Relaxed structures: TlFeBr3

Films of TlFeBr3 with (010) faces were cut to different thicknesses. Each has the bulk's composition, and bare surfaces. The in-plane lattice was held at the bulk's, and all atoms relaxed.

TlFeBr3 (Pnma), spin-polarized, relaxed in PBEsol:
{"group": "Pnma", "cell": {"a": 9.12, "b": 3.798, "c": 15.074}, "sites": [["Br", "4c", 0.0289, 0.75, 0.3977], ["Br", "4c", 0.1778, 0.75, 0.9989], ["Br", "4c", 0.2292, 0.25, 0.2031], ["Fe", "4c", 0.1487, 0.75, 0.5526], ["Tl", "4c", 0.0557, 0.25, 0.8285]]}

The (010) surface of TlFeBr3 (Pnma), 3.8 Å film, spin-polarized, relaxed in PBEsol:
20
Lattice="15.0743 0 0 0 9.1199 0 0 0 14.8989" pbc="T T F"
Br 14.962 1.519 5.926
Br 7.649 6.079 5.926
Br 6.399 0.739 6.009
Br 1.138 5.299 6.009
Br 10.144 2.015 6.518
Br 12.468 6.575 6.518
Tl 5.223 4.232 7.132
Tl 2.314 8.792 7.132
Fe 0.617 3.342 7.313
Fe 6.92 7.902 7.313
Fe 8.154 1.218 7.586
Fe 14.457 5.778 7.586
Tl 12.76 0.328 7.767
Tl 9.851 4.888 7.767
Br 2.607 2.545 8.381
Br 4.93 7.105 8.381
Br 13.937 3.821 8.889
Br 8.675 8.381 8.889
Br 7.425 3.041 8.973
Br 0.112 7.601 8.973

The (010) surface of TlFeBr3 (Pnma), 3.8 Å film, spin-polarized, relaxed in r2SCAN:
20
Lattice="15.0419 0 0 0 9.3732 0 0 0 14.8989" pbc="T T F"
Br 14.807 1.442 5.91
Br 7.756 6.129 5.91
Br 6.301 0.688 6.182
Br 1.22 5.375 6.182
Br 10.194 2.276 6.545
Br 12.369 6.963 6.545
Tl 5.12 4.242 6.926
Tl 2.401 8.929 6.926
Fe 0.663 3.214 7.287
Fe 6.858 7.9 7.287
Fe 8.184 1.473 7.612
Fe 14.379 6.159 7.612
Tl 12.641 0.444 7.973
Tl 9.922 5.131 7.973
Br 2.673 2.41 8.353
Br 4.848 7.097 8.353
Br 13.822 3.998 8.717
Br 8.741 8.685 8.717
Br 7.286 3.244 8.989
Br 0.235 7.931 8.989

The (010) surface of TlFeBr3 (Pnma), 5.7 Å film, spin-polarized, relaxed in PBEsol:
30
Lattice="15.0743 0 0 0 9.1199 0 0 0 16.7978" pbc="T T F"
Br 8.468 2.596 5.571
Br 14.144 7.156 5.571
Tl 1.452 0.314 5.759
Tl 6.085 4.874 5.759
Br 1.794 4.249 6.42
Br 5.743 8.809 6.42
Br 14.175 1.911 6.612
Br 8.436 6.471 6.612
Fe 7.413 1.167 7.138
Fe 0.124 5.727 7.138
Br 9.305 0.27 8.399
Br 2.351 1.505 8.399
Br 6.072 2.766 8.399
Fe 0.421 3.322 8.399
Tl 9.535 4.226 8.399
Br 13.306 4.83 8.399
Br 5.186 6.065 8.399
Br 1.465 7.326 8.399
Fe 7.116 7.882 8.399
Tl 13.076 8.786 8.399
Fe 7.413 1.167 9.66
Fe 0.124 5.727 9.66
Br 14.175 1.911 10.186
Br 8.436 6.471 10.186
Br 1.794 4.249 10.378
Br 5.743 8.809 10.378
Tl 1.452 0.314 11.039
Tl 6.085 4.874 11.039
Br 8.468 2.596 11.227
Br 14.144 7.156 11.227

The (010) surface of TlFeBr3 (Pnma), 5.7 Å film, spin-polarized, relaxed in r2SCAN:
30
Lattice="15.0419 0 0 0 9.3732 0 0 0 16.7978" pbc="T T F"
Br 8.398 2.615 5.516
Br 14.164 7.302 5.516
Tl 1.486 0.354 5.711
Tl 6.035 5.041 5.711
Br 1.866 4.369 6.407
Br 5.655 9.056 6.407
Br 14.147 2.005 6.582
Br 8.416 6.692 6.582
Fe 7.365 1.155 7.12
Fe 0.156 5.842 7.12
Br 9.328 0.336 8.399
Br 2.367 1.522 8.399
Br 6.064 2.826 8.399
Fe 0.454 3.397 8.399
Tl 9.5 4.386 8.399
Br 13.235 5.022 8.399
Br 5.154 6.209 8.399
Br 1.457 7.512 8.399
Fe 7.066 8.084 8.399
Tl 13.062 9.073 8.399
Fe 7.365 1.155 9.678
Fe 0.156 5.842 9.678
Br 14.147 2.005 10.216
Br 8.416 6.692 10.216
Br 1.866 4.369 10.391
Br 5.655 9.056 10.391
Tl 1.486 0.354 11.087
Tl 6.035 5.041 11.087
Br 8.398 2.615 11.282
Br 14.164 7.302 11.282

The (010) surface of TlFeBr3 (Pnma), 7.6 Å film, spin-polarized, relaxed in PBEsol:
40
Lattice="15.0743 0 0 0 9.1199 0 0 0 18.6967" pbc="T T F"
Br 6.693 0.979 4.999
Br 0.845 5.539 4.999
Br 14.735 1.707 5.164
Br 7.876 6.267 5.164
Br 10.319 2.439 6.034
Br 12.293 6.999 6.034
Tl 2.236 0.003 6.068
Tl 5.301 4.563 6.068
Fe 0.466 3.612 6.39
Fe 7.071 8.172 6.39
Fe 8.244 1.506 6.755
Fe 14.367 6.066 6.755
Br 2.564 2.879 7.313
Br 4.973 7.439 7.313
Tl 12.806 0.711 7.416
Tl 9.805 5.271 7.416
Br 13.865 4.101 8.044
Br 8.746 8.661 8.044
Br 7.204 3.22 8.101
Br 0.333 7.78 8.101
Br 14.741 1.34 10.595
Br 7.87 5.9 10.595
Br 6.328 0.459 10.653
Br 1.209 5.019 10.653
Tl 5.269 3.849 11.28
Tl 2.268 8.409 11.28
Br 10.102 1.681 11.383
Br 12.51 6.241 11.383
Fe 0.707 3.054 11.941
Fe 6.83 7.614 11.941
Fe 8.003 0.948 12.306
Fe 14.609 5.508 12.306
Tl 9.774 4.557 12.629
Tl 12.838 9.117 12.629
Br 2.781 2.121 12.663
Br 4.756 6.681 12.663
Br 7.198 2.853 13.533
Br 0.339 7.413 13.533
Br 14.23 3.581 13.698
Br 8.382 8.141 13.698
